Relaxed structures: VRh

In VRh, every Rh atom was replaced by Co, Ni, Pd or Au. Each began in the structure of VRh, and the atoms and the lattice relaxed within its symmetry.

VRh (P2/m), relaxed in vdW-DF3-opt1 (Quantum ESPRESSO):
{"group": "P2/m", "cell": {"a": 4.478, "b": 2.741, "c": 6.527, "beta": 95.7}, "sites": [["Rh", "1e", 0.5, 0.5, 0], ["Rh", "2n", 0.2195, 0.5, 0.3537], ["V", "1a", 0, 0, 0], ["V", "2m", 0.2769, 0, 0.69]]}

VRh (P2/m), relaxed in r2SCAN+rVV10 (our DFT code):
{"group": "P2/m", "cell": {"a": 4.472, "b": 2.746, "c": 6.52, "beta": 95.63}, "sites": [["Rh", "1e", 0.5, 0.5, 0], ["Rh", "2n", 0.2189, 0.5, 0.354], ["V", "1a", 0, 0, 0], ["V", "2m", 0.2783, 0, 0.6896]]}

VCo (P2/m), relaxed in r2SCAN (our DFT code):
{"group": "P2/m", "cell": {"a": 4.229, "b": 2.65, "c": 6.149, "beta": 95.54}, "sites": [["Co", "1e", 0.5, 0.5, 0], ["Co", "2n", 0.2191, 0.5, 0.3548], ["V", "1a", 0, 0, 0], ["V", "2m", 0.2893, 0, 0.6861]]}

VCo (P2/m), relaxed in PBEsol (our DFT code):
{"group": "P2/m", "cell": {"a": 4.224, "b": 2.622, "c": 6.134, "beta": 95.45}, "sites": [["Co", "1e", 0.5, 0.5, 0], ["Co", "2n", 0.2167, 0.5, 0.3521], ["V", "1a", 0, 0, 0], ["V", "2m", 0.29, 0, 0.6847]]}

VCo (P2/m), relaxed in vdW-DF3-opt1 (Quantum ESPRESSO):
{"group": "P2/m", "cell": {"a": 4.226, "b": 2.622, "c": 6.139, "beta": 95.46}, "sites": [["Co", "1e", 0.5, 0.5, 0], ["Co", "2n", 0.2174, 0.5, 0.3526], ["V", "1a", 0, 0, 0], ["V", "2m", 0.2895, 0, 0.6851]]}

VCo (P2/m), relaxed in r2SCAN+rVV10 (our DFT code):
{"group": "P2/m", "cell": {"a": 4.219, "b": 2.642, "c": 6.135, "beta": 95.56}, "sites": [["Co", "1e", 0.5, 0.5, 0], ["Co", "2n", 0.219, 0.5, 0.3545], ["V", "1a", 0, 0, 0], ["V", "2m", 0.2894, 0, 0.6859]]}

VCo (P2/m), relaxed in HSE06 (our DFT code):
{"group": "P2/m", "cell": {"a": 4.188, "b": 2.669, "c": 6.092, "beta": 95.86}, "sites": [["Co", "1e", 0.5, 0.5, 0], ["Co", "2n", 0.2262, 0.5, 0.361], ["V", "1a", 0, 0, 0], ["V", "2m", 0.2883, 0, 0.6896]]}

VCo (P2/m), relaxed in LDA (SIESTA):
{"group": "P2/m", "cell": {"a": 4.186, "b": 2.602, "c": 6.096, "beta": 96.0}, "sites": [["Co", "1e", 0.5, 0.5, 0], ["Co", "2n", 0.219, 0.5, 0.3526], ["V", "1a", 0, 0, 0], ["V", "2m", 0.2894, 0, 0.6846]]}

VNi (P2/m), relaxed in PBEsol (our DFT code) (doubtful: the result may have an error that comes from the set-up or the analysis):
{"group": "P2/m", "cell": {"a": 4.472, "b": 2.487, "c": 6.313, "beta": 101.86}, "sites": [["Ni", "1e", 0.5, 0.5, 0], ["Ni", "2n", 0.2792, 0.5, 0.3339], ["V", "1a", 0, 0, 0], ["V", "2m", 0.2309, 0, 0.6695]]}

VNi (P2/m), relaxed in vdW-DF3-opt1 (Quantum ESPRESSO) (doubtful: the result may have an error that comes from the set-up or the analysis):
{"group": "P2/m", "cell": {"a": 4.477, "b": 2.49, "c": 6.314, "beta": 101.79}, "sites": [["Ni", "1e", 0.5, 0.5, 0], ["Ni", "2n", 0.279, 0.5, 0.3342], ["V", "1a", 0, 0, 0], ["V", "2m", 0.2309, 0, 0.6699]]}

VNi (P2/m), relaxed in r2SCAN+rVV10 (our DFT code) (doubtful: the result may have an error that comes from the set-up or the analysis):
{"group": "P2/m", "cell": {"a": 4.477, "b": 2.487, "c": 6.331, "beta": 101.76}, "sites": [["Ni", "1e", 0.5, 0.5, 0], ["Ni", "2n", 0.2787, 0.5, 0.3337], ["V", "1a", 0, 0, 0], ["V", "2m", 0.2327, 0, 0.6694]]}

VNi (P2/m), relaxed in HSE06 (our DFT code) (doubtful: the result may have an error that comes from the set-up or the analysis):
{"group": "P2/m", "cell": {"a": 4.49, "b": 2.477, "c": 6.323, "beta": 101.17}, "sites": [["Ni", "1e", 0.5, 0.5, 0], ["Ni", "2n", 0.2775, 0.5, 0.3353], ["V", "1a", 0, 0, 0], ["V", "2m", 0.2334, 0, 0.672]]}

VNi (P2/m), relaxed in LDA (SIESTA) (doubtful: the result may have an error that comes from the set-up or the analysis):
{"group": "P2/m", "cell": {"a": 4.43, "b": 2.462, "c": 6.256, "beta": 102.07}, "sites": [["Ni", "1e", 0.5, 0.5, 0], ["Ni", "2n", 0.2798, 0.5, 0.3335], ["V", "1a", 0, 0, 0], ["V", "2m", 0.231, 0, 0.6686]]}

VPd (started in P2/m), relaxed in PBEsol (our DFT code) (doubtful: the result may have an error that comes from the set-up or the analysis):
{"group": "P4/mmm", "cell": {"a": 2.651, "c": 3.875}, "sites": [["Pd", "1d", 0.5, 0.5, 0.5], ["V", "1a", 0, 0, 0]]}

VPd (P2/m), relaxed in vdW-DF3-opt1 (Quantum ESPRESSO) (doubtful: the result may have an error that comes from the set-up or the analysis):
{"group": "P2/m", "cell": {"a": 2.662, "b": 2.659, "c": 3.882, "beta": 90.01}, "sites": [["Pd", "1h", 0.5, 0.5, 0.5], ["V", "1a", 0, 0, 0]]}

VPd (P2/m), relaxed in r2SCAN+rVV10 (our DFT code) (doubtful: the result may have an error that comes from the set-up or the analysis):
{"group": "P2/m", "cell": {"a": 2.658, "b": 2.656, "c": 3.891, "beta": 90.02}, "sites": [["Pd", "1h", 0.5, 0.5, 0.5], ["V", "1a", 0, 0, 0]]}

VPd (P2/m), relaxed in HSE06 (our DFT code) (doubtful: the result may have an error that comes from the set-up or the analysis):
{"group": "P2/m", "cell": {"a": 2.654, "b": 2.649, "c": 3.906, "beta": 90.03}, "sites": [["Pd", "1h", 0.5, 0.5, 0.5], ["V", "1a", 0, 0, 0]]}

VPd (P2/m), relaxed in LDA (SIESTA) (doubtful: the result may have an error that comes from the set-up or the analysis):
{"group": "P2/m", "cell": {"a": 2.63, "b": 2.628, "c": 3.843, "beta": 90.02}, "sites": [["Pd", "1h", 0.5, 0.5, 0.5], ["V", "1a", 0, 0, 0]]}

VAu (P2/m), relaxed in PBEsol (our DFT code) (doubtful: the result may have an error that comes from the set-up or the analysis):
{"group": "P2/m", "cell": {"a": 4.937, "b": 2.698, "c": 6.83, "beta": 102.42}, "sites": [["Au", "1e", 0.5, 0.5, 0], ["Au", "2n", 0.2832, 0.5, 0.3355], ["V", "1a", 0, 0, 0], ["V", "2m", 0.2008, 0, 0.6689]]}

VAu (P2/m), relaxed in vdW-DF3-opt1 (Quantum ESPRESSO) (doubtful: the result may have an error that comes from the set-up or the analysis):
{"group": "P2/m", "cell": {"a": 4.952, "b": 2.712, "c": 6.852, "beta": 102.62}, "sites": [["Au", "1e", 0.5, 0.5, 0], ["Au", "2n", 0.2826, 0.5, 0.3353], ["V", "1a", 0, 0, 0], ["V", "2m", 0.2, 0, 0.6681]]}

VAu (P2/m), relaxed in r2SCAN+rVV10 (our DFT code) (doubtful: the result may have an error that comes from the set-up or the analysis):
{"group": "P2/m", "cell": {"a": 4.958, "b": 2.711, "c": 6.855, "beta": 103.09}, "sites": [["Au", "1e", 0.5, 0.5, 0], ["Au", "2n", 0.2847, 0.5, 0.3331], ["V", "1a", 0, 0, 0], ["V", "2m", 0.1976, 0, 0.6639]]}

VAu (P2/m), relaxed in HSE06 (our DFT code) (doubtful: the result may have an error that comes from the set-up or the analysis):
{"group": "P2/m", "cell": {"a": 5.029, "b": 2.688, "c": 6.866, "beta": 103.55}, "sites": [["Au", "1e", 0.5, 0.5, 0], ["Au", "2n", 0.2885, 0.5, 0.3317], ["V", "1a", 0, 0, 0], ["V", "2m", 0.1884, 0, 0.6601]]}

VAu (P2/m), relaxed in LDA (SIESTA) (doubtful: the result may have an error that comes from the set-up or the analysis):
{"group": "P2/m", "cell": {"a": 4.894, "b": 2.696, "c": 6.786, "beta": 102.23}, "sites": [["Au", "1e", 0.5, 0.5, 0], ["Au", "2n", 0.2803, 0.5, 0.337], ["V", "1a", 0, 0, 0], ["V", "2m", 0.2027, 0, 0.6709]]}

VNi (P2/m), held on the lattice of VRh, relaxed in r2SCAN (our DFT code):
{"group": "P2/m", "cell": {"a": 4.484, "b": 2.754, "c": 6.538, "beta": 95.6}, "sites": [["Ni", "1e", 0.5, 0.5, 0], ["Ni", "2n", 0.24, 0.5, 0.3539], ["V", "1a", 0, 0, 0], ["V", "2m", 0.2746, 0, 0.6875]]}

VNi (P2/m), held on the lattice of VRh, relaxed in PBEsol (our DFT code):
{"group": "P2/m", "cell": {"a": 4.467, "b": 2.734, "c": 6.506, "beta": 95.68}, "sites": [["Ni", "1e", 0.5, 0.5, 0], ["Ni", "2n", 0.2456, 0.5, 0.3499], ["V", "1a", 0, 0, 0], ["V", "2m", 0.2673, 0, 0.6864]]}

VNi (P2/m), held on the lattice of VRh, relaxed in vdW-DF3-opt1 (Quantum ESPRESSO):
{"group": "P2/m", "cell": {"a": 4.478, "b": 2.741, "c": 6.527, "beta": 95.7}, "sites": [["Ni", "1e", 0.5, 0.5, 0], ["Ni", "2n", 0.2453, 0.5, 0.3518], ["V", "1a", 0, 0, 0], ["V", "2m", 0.2675, 0, 0.6875]]}

VNi (P2/m), held on the lattice of VRh, relaxed in r2SCAN+rVV10 (our DFT code):
{"group": "P2/m", "cell": {"a": 4.472, "b": 2.746, "c": 6.52, "beta": 95.63}, "sites": [["Ni", "1e", 0.5, 0.5, 0], ["Ni", "2n", 0.2398, 0.5, 0.3527], ["V", "1a", 0, 0, 0], ["V", "2m", 0.2744, 0, 0.6868]]}

VNi (P2/m), held on the lattice of VRh, relaxed in HSE06 (our DFT code):
{"group": "P2/m", "cell": {"a": 4.442, "b": 2.763, "c": 6.484, "beta": 95.49}, "sites": [["Ni", "1e", 0.5, 0.5, 0], ["Ni", "2n", 0.2359, 0.5, 0.3602], ["V", "1a", 0, 0, 0], ["V", "2m", 0.2771, 0, 0.6898]]}

VNi (P2/m), held on the lattice of VRh, relaxed in LDA (SIESTA):
{"group": "P2/m", "cell": {"a": 4.441, "b": 2.72, "c": 6.47, "beta": 95.94}, "sites": [["Ni", "1e", 0.5, 0.5, 0], ["Ni", "2n", 0.2473, 0.5, 0.3523], ["V", "1a", 0, 0, 0], ["V", "2m", 0.2674, 0, 0.6877]]}
